Relaxed structures: BaLa2O4

In BaLa2O4, one Ba atom in 4 was replaced by Rb or Sr. All runs used one cell of 28 atoms, in which the atoms and the lattice relaxed.

BaLa2O4 (Fd-3m), relaxed in r2SCAN+rVV10:
{"group": "Fd-3m", "origin": 2, "cell": {"a": 10.458}, "sites": [["Ba", "8b", 0.125, 0.125, 0.625], ["La", "16c", 0, 0, 0], ["O", "32e", 0.0177, 0.0177, 0.2323]]}

Rb substituting for Ba in BaLa2O4 (Fd-3m), 1 in 4, spin-polarized, relaxed in r2SCAN:
{"group": "P-4m2", "cell": {"a": 7.443, "c": 10.539}, "sites": [["Ba", "1b", 0.5, 0.5, 0], ["Ba", "2g", 0, 0.5, 0.7489], ["La", "4j", 0, 0.251, 0.1247], ["La", "4k", 0.2491, 0.5, 0.3736], ["O", "4j", 0, 0.215, 0.8928], ["O", "4j", 0, 0.2994, 0.3484], ["O", "4k", 0.2155, 0.5, 0.1408], ["O", "4k", 0.2853, 0.5, 0.6075], ["Rb", "1d", 0, 0, 0.5]]}

Rb substituting for Ba in BaLa2O4 (Fd-3m), 1 in 4, spin-polarized, relaxed in PBEsol:
{"group": "P-4m2", "cell": {"a": 7.376, "c": 10.442}, "sites": [["Ba", "1b", 0.5, 0.5, 0], ["Ba", "2g", 0, 0.5, 0.7489], ["La", "4j", 0, 0.251, 0.1247], ["La", "4k", 0.249, 0.5, 0.3736], ["O", "4j", 0, 0.2151, 0.8927], ["O", "4j", 0, 0.2995, 0.348], ["O", "4k", 0.2156, 0.5, 0.1406], ["O", "4k", 0.2851, 0.5, 0.6075], ["Rb", "1d", 0, 0, 0.5]]}

Rb substituting for Ba in BaLa2O4 (Fd-3m), 1 in 4, spin-polarized, relaxed in r2SCAN+rVV10:
{"group": "P-4m2", "cell": {"a": 7.418, "c": 10.498}, "sites": [["Ba", "1b", 0.5, 0.5, 0], ["Ba", "2g", 0, 0.5, 0.749], ["La", "4j", 0, 0.251, 0.1247], ["La", "4k", 0.2491, 0.5, 0.3738], ["O", "4j", 0, 0.2153, 0.8928], ["O", "4j", 0, 0.2986, 0.3488], ["O", "4k", 0.2156, 0.5, 0.1407], ["O", "4k", 0.2854, 0.5, 0.6078], ["Rb", "1d", 0, 0, 0.5]]}

Sr substituting for Ba in BaLa2O4 (Fd-3m), 1 in 4, relaxed in r2SCAN:
{"group": "P-4m2", "cell": {"a": 7.387, "c": 10.453}, "sites": [["Ba", "1b", 0.5, 0.5, 0], ["Ba", "2g", 0, 0.5, 0.7495], ["La", "4j", 0, 0.2485, 0.127], ["La", "4k", 0.2487, 0.5, 0.3771], ["O", "4j", 0, 0.2159, 0.8946], ["O", "4j", 0, 0.2763, 0.363], ["O", "4k", 0.2136, 0.5, 0.1449], ["O", "4k", 0.288, 0.5, 0.6083], ["Sr", "1d", 0, 0, 0.5]]}

Sr substituting for Ba in BaLa2O4 (Fd-3m), 1 in 4, relaxed in PBEsol:
{"group": "P-4m2", "cell": {"a": 7.326, "c": 10.354}, "sites": [["Ba", "1b", 0.5, 0.5, 0], ["Ba", "2g", 0, 0.5, 0.7494], ["La", "4j", 0, 0.2486, 0.1269], ["La", "4k", 0.2487, 0.5, 0.377], ["O", "4j", 0, 0.2158, 0.8944], ["O", "4j", 0, 0.2768, 0.363], ["O", "4k", 0.2135, 0.5, 0.1445], ["O", "4k", 0.2879, 0.5, 0.6085], ["Sr", "1d", 0, 0, 0.5]]}

Sr substituting for Ba in BaLa2O4 (Fd-3m), 1 in 4, relaxed in r2SCAN+rVV10:
{"group": "P-4m2", "cell": {"a": 7.363, "c": 10.42}, "sites": [["Ba", "1b", 0.5, 0.5, 0], ["Ba", "2g", 0, 0.5, 0.7495], ["La", "4j", 0, 0.2485, 0.127], ["La", "4k", 0.2486, 0.5, 0.3771], ["O", "4j", 0, 0.2163, 0.8946], ["O", "4j", 0, 0.2759, 0.3633], ["O", "4k", 0.2139, 0.5, 0.1447], ["O", "4k", 0.2878, 0.5, 0.6086], ["Sr", "1d", 0, 0, 0.5]]}
